Computed properties of Sc4Zn3Al (R-3m)

The starting structure is a calculated one from the Alexandria database (agm005948908).

How was it computed?
We optimised the atoms and lattice with plane-wave r2SCAN in our DFT code, keeping the symmetry. We then ran the hybrid HSE06 (our DFT code) on the result. For comparison we relaxed it with PBEsol (our DFT code).

Computing times, on virtual CPUs of a shared AMD EPYC server
Method | k-points | One run
r2SCAN (our DFT code) | 9×9×9 | 69 s on 1 CPU
r2SCAN (VASP) | 9×9×9 | not given
PBEsol (our DFT code) | 9×9×9 | 45 s on 1 CPU
r2SCAN (our DFT code, second run) | 9×9×9 | 44 s on 1 CPU
HSE06 (our DFT code) | 9×9×9 | 53 s on 12 CPUs
HSE12 (our DFT code) | 9×9×9 | 53 s on 12 CPUs
One run is the wall time to compute the 8-atom cell from scratch, at fixed geometry with those k-points, plus any analysis of its bands, orbitals and charges, which differs between methods.

HSE06 tends to make a metal's bands too wide and its moments too large, so a GGA is often nearer to measurement. The density of states is a broadened average over interpolated bands, and can be 20% or more from the value at the Fermi level itself.

What does the calculation predict?
Property | Method and value
Formation energy (eV/atom) | r2SCAN gives −0.446, PBEsol gives −0.409
Volume per atom (Å³) | r2SCAN gives 18.70, PBEsol gives 18.22
Bulk modulus (GPa) | PBEsol gives 83
Density of states at E_F (states/eV per atom) | r2SCAN gives 0.68, HSE06 gives 0.51, PBEsol gives 0.79
Shear modulus (GPa) | PBEsol gives 49
Debye temperature from elasticity (K) | PBEsol gives 411

It has no band gap in r2SCAN, and the states at the Fermi level are mainly Sc d. It has none in HSE06 or HSE12 either.

What is known of its stability?
At 0 K, PBEsol finds no imaginary vibration at the zone centre.

Where are the atoms?
The crystal is trigonal (R-3m). Its primitive cell in extended XYZ format, in Å:
8
Lattice="-2.3642 -4.0949 0 -2.3642 4.0949 0 2.3642 -1.365 -7.7251" pbc="T T T"
Al 0 -2.73 -3.863
Sc -2.364 -1.365 -4.88
Sc 0 0 -2.845
Sc 0 -2.73 -6.808
Sc -2.364 1.365 -0.917
Zn 0 0 0
Zn -2.364 -1.365 -1.981
Zn 0 0 -5.744